Crystal record: Nb4SSe6Te (Cm)

Nb4SSe6Te was modelled from Mo4SSe6Te (Cm; itself made from MoSe2 by substitution) by replacing Mo by Nb.

VASP relaxed the cell in r2SCAN+D3(BJ), with PBE PAW potentials (S, Se, Nb_sv, Te), a 500 eV cutoff, Gaussian smearing of 0.1 eV. That geometry also served for TASK (VASP). A copy was also relaxed with rev-vdW-DF2 (VASP).

Computing times, on virtual CPUs of a shared Intel Xeon server
Method | k-points | One run
r2SCAN+D3(BJ) (VASP) | 9×5×9 | not given
r2SCAN+D3(BJ) (GPAW) | 9×5×9 | 47 min on 8 CPUs
rev-vdW-DF2 (VASP) | 9×5×9 | not given
TASK (VASP) | 9×5×9 | not given
HSE06+D3(BJ) (VASP) | 5×3×5 | not given
PBEsol+DMFT (w2dynamics) | 10×6×10 | not given
One run is the wall time to compute the 12-atom cell from scratch, at fixed geometry with those k-points, plus any analysis of its bands, orbitals and charges, which differs between methods. DMFT's k-points and times are for primitive cells, which can have fewer atoms, and one run covers its bands and all the iterations of its loop.

The formation energy's elemental references include the S8 molecule. TASK is a meta-GGA for band gaps, whose exchange depends strongly on the kinetic energy density, with LDA correlation. The density of states is a broadened average over interpolated bands, and can be 20% or more from the value at the Fermi level itself.

Monoclinic, Cm (No. 8), with a = 26.564 Å, b = 3.471 Å, c = 6.018 Å, β = 102.3°
S 2a (0.9369, 0, 0.604)
Se 2a (0.5597, 0, 0.899), 2a (0.3168, 0, 0.986), 2a (0.4412, 0, 0.103), 2a (0.0553, 0, 0.386), 2a (0.8125, 0, 0.486), 2a (0.1861, 0, 0.514)
Nb 2a (0.1195, 0, 0.771), 2a (0.8791, 0, 0.228), 2a (0.6208, 0, 0.302), 2a (0.3789, 0, 0.700)
Te 2a (0.6930, 0, 0.022)

Property | Method and value
Formation energy (eV/atom) | r2SCAN+D3(BJ) gives −0.958, rev-vdW-DF2 gives −0.854
Volume per atom (Å³) | r2SCAN+D3(BJ) gives 22.59, rev-vdW-DF2 gives 22.44
Density of states within 0.4 eV of E_F (states/eV per atom) | r2SCAN+D3(BJ) gives 0.65, rev-vdW-DF2 gives 0.75, TASK gives 0.58

It has no band gap in r2SCAN+D3(BJ), and the states at the Fermi level are mainly Nb d. The tight-binding model GFN1-xTB has no result, as it relaxes the crystal to another structure. Dynamical mean-field theory (PBEsol+DMFT in w2dynamics; U = 3 eV and J = 0.48 eV on Nb d; a static U of 3 eV on S p and 3 eV on Se p and 2 eV on Te p) describes the paramagnet at 600 K. Such results depend on U and J, and some true Mott insulators stay metals. The paramagnet is a Fermi liquid. It has a mass enhancement of 1.2 and no large unscreened d moment.